Relaxed structures: MgCu2SiSe4

In MgCu2SiSe4, one Si atom in 4 was replaced by B, In or Bi. All runs used one cell of 32 atoms, in which the atoms and the lattice relaxed.

MgCu2SiSe4 (Pmn21), relaxed in r2SCAN+rVV10:
{"group": "Pmn2_1", "cell": {"a": 7.922, "b": 6.748, "c": 6.492}, "sites": [["Cu", "4b", 0.2473, 0.1775, 0.9996], ["Mg", "2a", 0, 0.3459, 0.5115], ["Se", "2a", 0, 0.3525, 0.1137], ["Se", "2a", 0, 0.6973, 0.6557], ["Se", "4b", 0.2319, 0.8417, 0.1325], ["Si", "2a", 0, 0.6766, 0.0088]]}

MgCu2SiSe4 (Pmn21), relaxed in HISS:
{"group": "Pmn2_1", "cell": {"a": 7.961, "b": 6.813, "c": 6.52}, "sites": [["Cu", "4b", 0.2472, 0.1773, 0.0008], ["Mg", "2a", 0, 0.3467, 0.5113], ["Se", "2a", 0, 0.3592, 0.1142], ["Se", "2a", 0, 0.6934, 0.6599], ["Se", "4b", 0.2299, 0.8376, 0.1291], ["Si", "2a", 0, 0.6766, 0.0085]]}

B substituting for Si in MgCu2SiSe4 (Pmn21), 1 in 4, relaxed in r2SCAN:
32
Lattice="0 6.7489 -6.4858 0 -6.7399 -6.4764 -7.8532 0.0045 -6.4811" pbc="T T T"
Cu -5.933 1.228 -16.151
Se -5.776 -1.07 -15.344
Cu -1.881 -1.247 -12.941
Cu -5.956 -1.097 -12.932
Mg -3.984 2.32 -12.883
Se -6.175 1.176 -12.179
Se -6.024 -5.691 -12.076
Se -1.829 1.053 -12.08
Se -3.949 -2.021 -11.969
Cu -5.893 1.228 -9.816
Mg 0 -2.367 -9.748
Si -3.925 -2.165 -9.671
Cu -1.92 1.223 -9.67
Si -3.928 4.579 -9.676
Se -3.92 -4.361 -9
Se -3.933 2.383 -9.004
Se -2.077 -1.074 -8.863
Se -5.744 -1.033 -8.864
Se -2.11 5.712 -8.869
Se 0 2.059 -8.533
Cu -5.972 -1.252 -6.46
Cu -1.897 -1.101 -6.451
Si 0 -4.568 -6.402
B 0 2.168 -6.443
Mg -3.869 2.315 -6.402
Se 0 4.16 -5.821
Se 0 -2.385 -5.697
Se -1.678 1.172 -5.697
Se -3.904 -2.026 -5.488
Cu -1.96 1.223 -3.335
Mg 0 -2.385 -3.094
Se 0 2.042 -2.218

B substituting for Si in MgCu2SiSe4 (Pmn21), 1 in 4, relaxed in PBEsol:
32
Lattice="0 6.6834 -6.4393 0 -6.6791 -6.4348 -7.8294 0.0022 -6.437" pbc="T T T"
Cu -5.911 1.211 -16.042
Se -5.764 -1.048 -15.225
Cu -1.88 -1.243 -12.862
Cu -5.936 -1.096 -12.848
Mg -3.969 2.291 -12.783
Se -6.166 1.15 -12.088
Se -6.006 -5.667 -11.979
Se -1.823 1.014 -11.981
Se -3.937 -1.978 -11.905
Mg 0 -2.349 -9.694
Cu -5.871 1.223 -9.75
Si -3.914 -2.145 -9.603
Cu -1.918 1.209 -9.605
Si -3.915 4.536 -9.606
Se -3.91 -4.35 -8.947
Se -3.92 2.332 -8.949
Se -5.729 -1 -8.794
Se -2.065 -1.05 -8.788
Se -2.101 5.682 -8.797
Se 0 2.006 -8.478
Si 0 -4.525 -6.355
Cu -5.95 -1.245 -6.425
Cu -1.893 -1.099 -6.411
B 0 2.139 -6.401
Mg -3.86 2.289 -6.346
Se 0 4.126 -5.807
Se 0 -2.335 -5.663
Se -1.663 1.148 -5.651
Se -3.892 -1.98 -5.468
Cu -1.958 1.221 -3.313
Mg 0 -2.366 -3.063
Se 0 1.997 -2.217

B substituting for Si in MgCu2SiSe4 (Pmn21), 1 in 4, relaxed in r2SCAN+rVV10:
32
Lattice="0 6.7145 -6.4606 0 -6.7086 -6.4545 -7.8209 0.0029 -6.4576" pbc="T T T"
Cu -5.908 1.219 -16.095
Se -5.756 -1.064 -15.286
Cu -1.872 -1.245 -12.898
Cu -5.933 -1.098 -12.889
Mg -3.966 2.304 -12.832
Se -6.149 1.163 -12.133
Se -5.996 -5.673 -12.03
Se -1.825 1.038 -12.033
Se -3.933 -2.01 -11.929
Cu -5.866 1.222 -9.782
Mg 0 -2.356 -9.714
Si -3.91 -2.156 -9.636
Cu -1.913 1.216 -9.638
Si -3.911 4.556 -9.639
Se -3.904 -4.347 -8.964
Se -3.917 2.365 -8.967
Se -2.065 -1.067 -8.829
Se -5.722 -1.022 -8.83
Se -2.098 5.689 -8.833
Se 0 2.044 -8.503
Si 0 -4.547 -6.378
Cu -5.949 -1.248 -6.441
Cu -1.888 -1.101 -6.432
B 0 2.154 -6.419
Mg -3.855 2.301 -6.375
Se 0 4.14 -5.799
Se 0 -2.37 -5.673
Se -1.672 1.16 -5.675
Se -3.888 -2.013 -5.472
Cu -1.954 1.22 -3.325
Mg 0 -2.371 -3.081
Se 0 2.029 -2.211

B substituting for Si in MgCu2SiSe4 (Pmn21), 1 in 4, relaxed in HSE06:
32
Lattice="0 6.802 -6.5191 0 -6.7869 -6.5035 -7.8593 0.0075 -6.5113" pbc="T T T"
Cu -5.941 1.251 -16.229
Se -5.777 -1.082 -15.43
Cu -1.876 -1.258 -13.001
Cu -5.961 -1.104 -12.992
Mg -3.994 2.349 -12.944
Se -6.19 1.2 -12.251
Se -1.828 1.079 -12.153
Se -6.031 -5.715 -12.146
Se -3.951 -2.049 -12.004
Cu -5.899 1.246 -9.869
Mg 0 -2.392 -9.79
Si -3.927 -2.174 -9.716
Cu -1.918 1.243 -9.717
Si -3.932 4.621 -9.724
Se -3.922 -4.359 -9.034
Se -3.937 2.435 -9.041
Se -2.083 -1.089 -8.919
Se -5.741 -1.046 -8.918
Se -2.118 5.748 -8.925
Se 0 2.097 -8.553
Cu -5.983 -1.265 -6.489
Cu -1.898 -1.111 -6.481
B 0 2.184 -6.475
Si 0 -4.6 -6.424
Mg -3.865 2.342 -6.432
Se 0 4.164 -5.839
Se 0 -2.428 -5.708
Se -1.669 1.192 -5.74
Se -3.909 -2.057 -5.492
Cu -1.961 1.238 -3.358
Mg 0 -2.406 -3.099
Se 0 2.075 -2.205

In substituting for Si in MgCu2SiSe4 (Pmn21), 1 in 4, relaxed in r2SCAN:
32
Lattice="0 6.8601 -6.5675 0 -6.8748 -6.5828 -7.9674 -0.0074 -6.5752" pbc="T T T"
Cu -5.929 1.187 -16.496
Se -5.792 -1.086 -15.547
Cu -5.927 -1.255 -13.129
Cu -1.985 -1.18 -13.126
Mg -4 2.346 -13.07
Se -6.113 -5.745 -12.342
Se -1.854 1.122 -12.334
Se -5.926 0.955 -12.185
Se -3.939 -2.15 -12.103
Cu -2.038 1.194 -9.921
Mg 0 -2.325 -9.752
Si -3.984 -2.243 -9.793
Cu -5.918 1.164 -9.803
Si -3.983 4.624 -9.786
Se -4.003 -4.444 -9.101
Se 0 2.092 -9.088
Se -3.965 2.424 -9.094
Se -5.838 -1.142 -8.969
Se -2.176 -1.079 -8.972
Se -2.129 5.726 -8.961
Si 0 -4.638 -6.571
Cu -5.983 -1.173 -6.551
Cu -2.04 -1.248 -6.554
In 0 2.23 -6.519
Mg -3.968 2.353 -6.495
Se 0 -2.416 -5.93
Se 0 4.671 -5.715
Se -2.041 0.962 -5.609
Se -4.028 -2.143 -5.528
Mg 0 -2.372 -3.318
Cu -2.05 1.172 -3.227
Se 0 2.095 -2.302

In substituting for Si in MgCu2SiSe4 (Pmn21), 1 in 4, relaxed in PBEsol:
32
Lattice="0 6.8055 -6.527 0 -6.8208 -6.543 -7.9286 -0.0077 -6.535" pbc="T T T"
Cu -5.9 1.176 -16.4
Se -5.767 -1.052 -15.438
Cu -5.901 -1.253 -13.053
Cu -1.974 -1.171 -13.051
Mg -3.989 2.33 -12.992
Se -6.074 -5.719 -12.254
Se -1.854 1.094 -12.246
Se -5.904 0.926 -12.095
Se -3.918 -2.108 -12.047
Cu -2.028 1.184 -9.865
Mg 0 -2.312 -9.679
Si -3.963 -2.224 -9.733
Cu -5.889 1.152 -9.738
Si -3.966 4.589 -9.725
Se -3.984 -4.436 -9.062
Se -3.945 2.377 -9.054
Se 0 2.056 -9.04
Se -5.813 -1.114 -8.898
Se -2.161 -1.045 -8.903
Se -2.115 5.699 -8.89
Si 0 -4.607 -6.529
Cu -5.954 -1.163 -6.516
Cu -2.028 -1.246 -6.518
In 0 2.218 -6.475
Mg -3.939 2.338 -6.457
Se 0 -2.374 -5.911
Se 0 4.656 -5.684
Se -2.024 0.934 -5.56
Se -4.01 -2.1 -5.512
Mg 0 -2.35 -3.301
Cu -2.039 1.159 -3.203
Se 0 2.048 -2.304

In substituting for Si in MgCu2SiSe4 (Pmn21), 1 in 4, relaxed in r2SCAN+rVV10:
32
Lattice="0 6.825 -6.5442 0 -6.8405 -6.5603 -7.9304 -0.0077 -6.5523" pbc="T T T"
Cu -5.898 1.179 -16.443
Se -5.767 -1.074 -15.491
Cu -5.901 -1.254 -13.088
Cu -1.977 -1.175 -13.085
Mg -3.985 2.333 -13.025
Se -6.08 -5.721 -12.298
Se -1.851 1.111 -12.29
Se -3.92 -2.138 -12.063
Se -5.899 0.944 -12.138
Cu -2.032 1.187 -9.891
Si -3.966 -2.232 -9.759
Cu -5.889 1.159 -9.767
Si -3.965 4.601 -9.751
Mg 0 -2.312 -9.713
Se -3.985 -4.427 -9.068
Se 0 2.078 -9.058
Se -3.945 2.406 -9.06
Se -5.816 -1.132 -8.935
Se -2.163 -1.066 -8.938
Se -2.115 5.7 -8.927
Si 0 -4.617 -6.548
Cu -5.954 -1.168 -6.532
Cu -2.03 -1.246 -6.536
In 0 2.22 -6.496
Mg -3.946 2.341 -6.473
Se 0 -2.4 -5.909
Se 0 4.653 -5.69
Se -2.032 0.951 -5.586
Se -4.01 -2.13 -5.511
Mg 0 -2.358 -3.308
Cu -2.041 1.166 -3.215
Se 0 2.081 -2.297

In substituting for Si in MgCu2SiSe4 (Pmn21), 1 in 4, relaxed in HSE06:
32
Lattice="0 6.9106 -6.5867 0 -6.9247 -6.6012 -7.9959 -0.007 -6.5939" pbc="T T T"
Cu -5.952 1.212 -16.548
Se -5.803 -1.105 -15.609
Cu -5.949 -1.269 -13.165
Cu -1.99 -1.2 -13.163
Mg -4.01 2.365 -13.094
Se -6.15 -5.779 -12.395
Se -1.846 1.138 -12.388
Se -5.95 0.972 -12.237
Se -3.955 -2.183 -12.116
Cu -2.044 1.219 -9.954
Si -4 -2.26 -9.815
Mg 0 -2.341 -9.776
Cu -5.936 1.189 -9.836
Si -3.996 4.657 -9.808
Se -4.019 -4.448 -9.113
Se 0 2.12 -9.097
Se -3.977 2.47 -9.106
Se -5.852 -1.16 -9.015
Se -2.193 -1.098 -9.015
Se -2.144 5.758 -9.008
Si 0 -4.67 -6.594
Cu -2.047 -1.262 -6.571
Cu -6.006 -1.193 -6.569
In 0 2.242 -6.533
Mg -3.986 2.372 -6.5
Se 0 -2.463 -5.939
Se 0 4.68 -5.726
Se -2.046 0.979 -5.643
Se -4.041 -2.176 -5.522
Mg 0 -2.403 -3.318
Cu -2.06 1.196 -3.242
Se 0 2.135 -2.297

Bi substituting for Si in MgCu2SiSe4 (Pmn21), 1 in 4, spin-polarized, relaxed in r2SCAN:
32
Lattice="0 6.8688 -6.5838 0 -6.8921 -6.608 -8.0343 -0.0116 -6.5959" pbc="T T T"
Cu -5.958 1.176 -16.596
Se -5.805 -1.092 -15.589
Cu -5.942 -1.288 -13.172
Cu -1.997 -1.188 -13.174
Mg -4.012 2.355 -13.118
Se -6.161 -5.748 -12.417
Se -1.873 1.132 -12.405
Se -5.897 0.89 -12.168
Se -3.956 -2.17 -12.128
Cu -2.076 1.187 -10
Si -4.022 -2.267 -9.817
Cu -5.969 1.129 -9.799
Si -4.012 4.614 -9.805
Mg 0 -2.302 -9.668
Se 0 2.06 -9.283
Se -4.036 -4.465 -9.131
Se -3.998 2.415 -9.119
Se -5.901 -1.185 -8.996
Se -2.229 -1.08 -8.993
Se -2.133 5.695 -8.984
Si 0 -4.646 -6.606
Cu -2.093 -1.276 -6.576
Cu -6.038 -1.176 -6.578
Bi 0 2.291 -6.54
Mg -4.022 2.367 -6.522
Se 0 -2.416 -5.997
Se -2.137 0.902 -5.572
Se 0 4.856 -5.609
Se -4.078 -2.158 -5.532
Mg 0 -2.364 -3.394
Cu -2.065 1.141 -3.203
Se 0 2.099 -2.309

Bi substituting for Si in MgCu2SiSe4 (Pmn21), 1 in 4, spin-polarized, relaxed in PBEsol (doubtful):
32
Lattice="0 6.8121 -6.5417 0 -6.8277 -6.558 -8.0031 -0.0078 -6.5499" pbc="T T T"
Cu -5.928 1.183 -16.476
Se -5.786 -1.044 -15.472
Cu -5.932 -1.279 -13.09
Cu -1.985 -1.189 -13.082
Mg -4.007 2.346 -13.029
Se -6.125 -5.716 -12.313
Se -1.878 1.104 -12.305
Se -3.946 -2.108 -12.062
Se -5.886 0.872 -12.073
Cu -2.075 1.19 -9.926
Si -4.005 -2.236 -9.747
Cu -5.947 1.127 -9.727
Si -3.998 4.584 -9.739
Mg 0 -2.288 -9.567
Se 0 2.036 -9.238
Se -4.017 -4.446 -9.083
Se -3.986 2.374 -9.075
Se -5.881 -1.148 -8.916
Se -2.217 -1.036 -8.922
Se -2.122 5.672 -8.908
Si 0 -4.617 -6.548
Cu -2.071 -1.271 -6.54
Cu -6.018 -1.181 -6.532
Bi 0 2.284 -6.499
Mg -3.996 2.354 -6.479
Se 0 -2.372 -5.979
Se 0 4.838 -5.562
Se -4.057 -2.101 -5.512
Se -2.117 0.88 -5.524
Mg 0 -2.329 -3.377
Cu -2.056 1.135 -3.177
Se 0 2.041 -2.305

Bi substituting for Si in MgCu2SiSe4 (Pmn21), 1 in 4, spin-polarized, relaxed in r2SCAN+rVV10:
32
Lattice="0 6.8288 -6.5595 0 -6.8558 -6.5877 -7.9968 -0.0135 -6.5736" pbc="T T T"
Cu -5.922 1.165 -16.549
Se -5.776 -1.081 -15.533
Cu -5.917 -1.287 -13.133
Cu -1.986 -1.192 -13.134
Mg -4.002 2.34 -13.074
Se -6.124 -5.724 -12.38
Se -1.873 1.118 -12.366
Se -3.938 -2.155 -12.089
Se -5.877 0.88 -12.123
Cu -2.075 1.178 -9.975
Si -4.005 -2.257 -9.784
Cu -5.943 1.119 -9.763
Si -3.992 4.585 -9.77
Mg 0 -2.287 -9.616
Se 0 2.034 -9.258
Se -4.016 -4.451 -9.1
Se -3.98 2.392 -9.086
Se -5.882 -1.182 -8.962
Se -2.221 -1.067 -8.96
Se -2.115 5.661 -8.948
Si 0 -4.625 -6.586
Cu -2.08 -1.273 -6.56
Cu -6.011 -1.178 -6.56
Bi 0 2.291 -6.522
Mg -3.995 2.354 -6.501
Se 0 -2.399 -5.98
Se 0 4.84 -5.567
Se -4.059 -2.142 -5.515
Se -2.12 0.893 -5.55
Mg 0 -2.355 -3.388
Cu -2.054 1.133 -3.189
Se 0 2.082 -2.303

Bi substituting for Si in MgCu2SiSe4 (Pmn21), 1 in 4, spin-polarized, relaxed in HISS:
32
Lattice="0 6.8953 -6.5813 0 -6.9141 -6.6007 -8.0494 -0.0094 -6.591" pbc="T T T"
Cu -5.964 1.18 -16.553
Se -5.814 -1.124 -15.604
Cu -5.968 -1.307 -13.168
Cu -2.016 -1.184 -13.172
Mg -3.986 2.38 -13.103
Se -6.202 -5.751 -12.405
Se -1.847 1.154 -12.396
Se -5.905 0.925 -12.196
Se -3.97 -2.185 -12.096
Cu -2.085 1.19 -9.962
Si -4.031 -2.266 -9.814
Cu -5.977 1.166 -9.791
Si -4.018 4.638 -9.804
Mg 0 -2.32 -9.69
Se 0 2.101 -9.211
Se -4.046 -4.431 -9.111
Se -4.004 2.474 -9.102
Se -5.891 -1.193 -9.021
Se -2.236 -1.115 -9.013
Se -2.159 5.712 -9.012
Si 0 -4.663 -6.596
Cu -2.082 -1.298 -6.577
Cu -6.034 -1.175 -6.581
Bi 0 2.26 -6.523
Mg -4.063 2.389 -6.513
Se 0 -2.468 -5.965
Se 0 4.799 -5.652
Se -2.144 0.934 -5.605
Se -4.079 -2.176 -5.505
Mg 0 -2.364 -3.366
Cu -2.073 1.176 -3.2
Se 0 2.132 -2.282

Bi substituting for Si in MgCu2SiSe4 (Pmn21), 1 in 4, spin-polarized, relaxed in HSE06:
32
Lattice="0 6.9128 -6.598 0 -6.9387 -6.6249 -8.0725 -0.013 -6.6115" pbc="T T T"
Cu -5.985 1.178 -16.617
Se -5.833 -1.128 -15.648
Cu -5.979 -1.314 -13.208
Cu -2.017 -1.2 -13.213
Mg -4.002 2.385 -13.141
Se -6.213 -5.779 -12.452
Se -1.859 1.146 -12.439
Se -5.917 0.915 -12.226
Se -3.979 -2.192 -12.142
Cu -2.087 1.191 -10.005
Si -4.043 -2.282 -9.843
Cu -5.991 1.158 -9.819
Si -4.029 4.644 -9.829
Mg 0 -2.333 -9.709
Se 0 2.09 -9.245
Se -4.059 -4.463 -9.142
Se -4.014 2.463 -9.128
Se -5.918 -1.203 -9.046
Se -2.24 -1.115 -9.036
Se -2.155 5.723 -9.032
Si 0 -4.677 -6.622
Cu -2.094 -1.301 -6.597
Cu -6.055 -1.187 -6.601
Bi 0 2.279 -6.537
Mg -4.07 2.398 -6.53
Se 0 -2.465 -5.991
Se -2.156 0.928 -5.615
Se 0 4.832 -5.649
Se -4.093 -2.179 -5.53
Mg 0 -2.386 -3.384
Cu -2.082 1.171 -3.208
Se 0 2.132 -2.298
